Relaxed structures: CoWP2

In CoWP2, every P atom was replaced by As or Sb. Each began in the structure of CoWP2, and the atoms and the lattice relaxed within its symmetry.

CoWP2 (P63/mmc), relaxed in r2SCAN (our DFT code):
{"group": "P6_3/mmc", "cell": {"a": 3.291, "c": 11.148}, "sites": [["Co", "2a", 0, 0, 0], ["P", "4f", "1/3", "2/3", 0.1085], ["W", "2b", 0, 0, 0.25]]}

CoWP2 (P63/mmc), relaxed in PBEsol (our DFT code):
{"group": "P6_3/mmc", "cell": {"a": 3.273, "c": 11.087}, "sites": [["Co", "2a", 0, 0, 0], ["P", "4f", "1/3", "2/3", 0.1076], ["W", "2b", 0, 0, 0.25]]}

CoWP2 (P63/mmc), relaxed in LDA (VASP):
{"group": "P6_3/mmc", "cell": {"a": 3.261, "c": 11.037}, "sites": [["Co", "2a", 0, 0, 0], ["P", "4f", "1/3", "2/3", 0.1072], ["W", "2b", 0, 0, 0.25]]}

CoWP2 (P63/mmc), relaxed in SOGGA11 (VASP):
{"group": "P6_3/mmc", "cell": {"a": 3.329, "c": 11.333}, "sites": [["Co", "2a", 0, 0, 0], ["P", "4f", "1/3", "2/3", 0.1112], ["W", "2b", 0, 0, 0.25]]}

CoWP2 (P63/mmc), relaxed in HSE06 (our DFT code):
{"group": "P6_3/mmc", "cell": {"a": 3.262, "c": 11.169}, "sites": [["Co", "2a", 0, 0, 0], ["P", "4f", "1/3", "2/3", 0.108], ["W", "2b", 0, 0, 0.25]]}

CoWAs2 (P63/mmc), relaxed in PBEsol (our DFT code):
{"group": "P6_3/mmc", "cell": {"a": 3.42, "c": 11.514}, "sites": [["As", "4f", "1/3", "2/3", 0.1087], ["Co", "2a", 0, 0, 0], ["W", "2b", 0, 0, 0.25]]}

CoWAs2 (P63/mmc), relaxed in LDA (VASP):
{"group": "P6_3/mmc", "cell": {"a": 3.405, "c": 11.453}, "sites": [["As", "4f", "1/3", "2/3", 0.1083], ["Co", "2a", 0, 0, 0], ["W", "2b", 0, 0, 0.25]]}

CoWAs2 (P63/mmc), relaxed in SOGGA11 (VASP):
{"group": "P6_3/mmc", "cell": {"a": 3.475, "c": 11.752}, "sites": [["As", "4f", "1/3", "2/3", 0.1115], ["Co", "2a", 0, 0, 0], ["W", "2b", 0, 0, 0.25]]}

CoWAs2 (P63/mmc), relaxed in HSE06 (our DFT code):
{"group": "P6_3/mmc", "cell": {"a": 3.401, "c": 11.65}, "sites": [["As", "4f", "1/3", "2/3", 0.1092], ["Co", "2a", 0, 0, 0], ["W", "2b", 0, 0, 0.25]]}

CoWSb2 (P63/mmc), relaxed in PBEsol (our DFT code):
{"group": "P6_3/mmc", "cell": {"a": 3.713, "c": 12.049}, "sites": [["Co", "2a", 0, 0, 0], ["Sb", "4f", "1/3", "2/3", 0.108], ["W", "2b", 0, 0, 0.25]]}

CoWSb2 (P63/mmc), relaxed in LDA (VASP):
{"group": "P6_3/mmc", "cell": {"a": 3.69, "c": 12.001}, "sites": [["Co", "2a", 0, 0, 0], ["Sb", "4f", "1/3", "2/3", 0.1077], ["W", "2b", 0, 0, 0.25]]}

CoWSb2 (P63/mmc), relaxed in SOGGA11 (VASP):
{"group": "P6_3/mmc", "cell": {"a": 3.789, "c": 12.264}, "sites": [["Co", "2a", 0, 0, 0], ["Sb", "4f", "1/3", "2/3", 0.1103], ["W", "2b", 0, 0, 0.25]]}

CoWSb2 (P63/mmc), relaxed in HSE06 (our DFT code):
{"group": "P6_3/mmc", "cell": {"a": 3.696, "c": 12.134}, "sites": [["Co", "2a", 0, 0, 0], ["Sb", "4f", "1/3", "2/3", 0.1083], ["W", "2b", 0, 0, 0.25]]}

CoWAs2 (P63/mmc), held on the lattice of CoWP2, relaxed in r2SCAN (our DFT code):
{"group": "P6_3/mmc", "cell": {"a": 3.291, "c": 11.149}, "sites": [["As", "4f", "1/3", "2/3", 0.1075], ["Co", "2a", 0, 0, 0], ["W", "2b", 0, 0, 0.25]]}

CoWAs2 (P63/mmc), held on the lattice of CoWP2, relaxed in PBEsol (our DFT code):
{"group": "P6_3/mmc", "cell": {"a": 3.273, "c": 11.088}, "sites": [["As", "4f", "1/3", "2/3", 0.107], ["Co", "2a", 0, 0, 0], ["W", "2b", 0, 0, 0.25]]}

CoWAs2 (P63/mmc), held on the lattice of CoWP2, relaxed in LDA (VASP):
{"group": "P6_3/mmc", "cell": {"a": 3.261, "c": 11.037}, "sites": [["As", "4f", "1/3", "2/3", 0.1068], ["Co", "2a", 0, 0, 0], ["W", "2b", 0, 0, 0.25]]}

CoWAs2 (P63/mmc), held on the lattice of CoWP2, relaxed in SOGGA11 (VASP):
{"group": "P6_3/mmc", "cell": {"a": 3.329, "c": 11.333}, "sites": [["As", "4f", "1/3", "2/3", 0.1092], ["Co", "2a", 0, 0, 0], ["W", "2b", 0, 0, 0.25]]}

CoWAs2 (P63/mmc), held on the lattice of CoWP2, relaxed in HSE06 (our DFT code):
{"group": "P6_3/mmc", "cell": {"a": 3.262, "c": 11.17}, "sites": [["As", "4f", "1/3", "2/3", 0.107], ["Co", "2a", 0, 0, 0], ["W", "2b", 0, 0, 0.25]]}
